CuPVO4 (P21/c)

The starting structure is that of AgCuPO4 (P21/c), with Cu replaced by V, and Ag replaced by Cu.

Method
VASP relaxed the atoms and the lattice in PBE+U, with PBE PAW potentials (O, P, V_pv, Cu), a 520 eV cutoff, Gaussian smearing of 0.05 eV, U = 3.25 eV on V d and 3×4×3 k-points along the computed cell's own vectors. r2SCAN was run once at that geometry, with no U, from the same starting spins. The spins are collinear and spin–orbit coupling is left out, so no moment has an orbital part. An atom's moment is the part within a sphere round it, so the atoms' moments needn't add up to the cell's. In a test, such moments on V to Ni lay typically 0.2 to 0.4 μB from measured ordered moments. In a test, a search of spin orders like the one below ended with antiparallel spins for three in four known antiferromagnets, and with parallel ones for seven in eight ferromagnets.

Computing times, on virtual CPUs of a shared Intel Xeon server
Method | k-points | Work | Runs | Total CPU time
PBE+U (VASP) | 3×4×3 | 1 cell of 28 atoms, relaxed | 8 | 5.5 h
r2SCAN (VASP) | 3×4×3 | 1 cell of 28 atoms, fixed geometry | 1 | 58 min
A total includes any relaxation, mostly from another method's geometry, and further runs for band edges, spin states, other properties or references, whose cells and meshes can differ.

The PBE+U formation energy is against the pure elements, each relaxed by the same method but with no U on V. It includes the fitted corrections of Wang et al. (2021) that the Materials Project uses: −0.687 eV for each O and −1.700 eV for each V. In a test on known compounds, such values lay typically 0.05 eV per atom from measured enthalpies, and over 0.18 in one case of ten. It doesn't show whether the crystal is stable against other compounds.

Results
Property | Method and value
Net spin moment of the 28-atom cell | PBE+U gives 0.00 μB, r2SCAN gives 0.00 μB
Formation energy | PBE+U gives −2.062 eV/atom
Volume | PBE+U gives 12.47 Å³ per atom

In PBE+U the state given has antiparallel spins that cancel, and a gap at the computed k-points. Its spins started with sizes of 3 μB on V. The crystal was first relaxed from a start with parallel spins, and two other patterns of signs were then tried at that geometry. The lower lay 25 meV per atom of V below the first state, so it was relaxed in its turn and is the one given. The first had parallel spins, with a net moment of 12.00 μB for this cell. An order that wasn't tried may lie lower. The relaxation kept the symmetry of the atoms and their starting spins. Any distortions of under 0.02 Å were then averaged out.

Structure
The crystal is monoclinic (P21/c). Its 28-atom cell in extended XYZ format, in Å:
28
Lattice="7.6591 0 0.4089 0 5.8617 0 -0.6617 0 7.7413" pbc="T T T"
O 4.855 3.206 6.518
O 1.812 0.275 5.503
O 2.142 2.656 1.632
O 5.186 5.587 2.648
O 5.423 2.932 1.313
O 1.905 0.001 2.966
O 1.574 2.93 6.837
O 5.092 5.861 5.184
O 6.373 1.486 7.757
O 0.294 4.417 4.264
O 0.625 4.375 0.393
O 6.704 1.444 3.886
O 3.834 1.157 7.535
O 2.833 4.088 4.486
O 3.163 4.705 0.616
O 4.165 1.774 3.664
P 5.033 2.184 7.757
P 1.634 5.115 4.264
P 1.964 3.677 0.393
P 5.364 0.747 3.886
V 3.053 2.207 5.565
V 3.614 5.138 6.456
V 3.945 3.654 2.585
V 3.384 0.724 1.694
Cu 0.491 2.044 2.46
Cu 6.837 4.974 1.819
Cu 6.506 3.818 5.69
Cu 0.16 0.887 6.331

Spin moments in μB, in the same order of atoms:
PBE+U: 0.00 0.00 0.00 0.00 0.00 0.00 0.00 0.00 0.00 0.00 0.00 0.00 0.00 0.00 0.00 0.00 0.00 0.00 0.00 0.00 2.71 −2.71 −2.71 2.71 0.00 0.00 0.00 0.00
r2SCAN: 0.00 0.00 0.00 0.00 0.00 0.00 0.00 0.00 0.00 0.00 0.00 0.00 0.00 0.00 0.00 0.00 0.00 0.00 0.00 0.00 2.64 −2.64 −2.64 2.64 0.00 0.00 0.00 0.00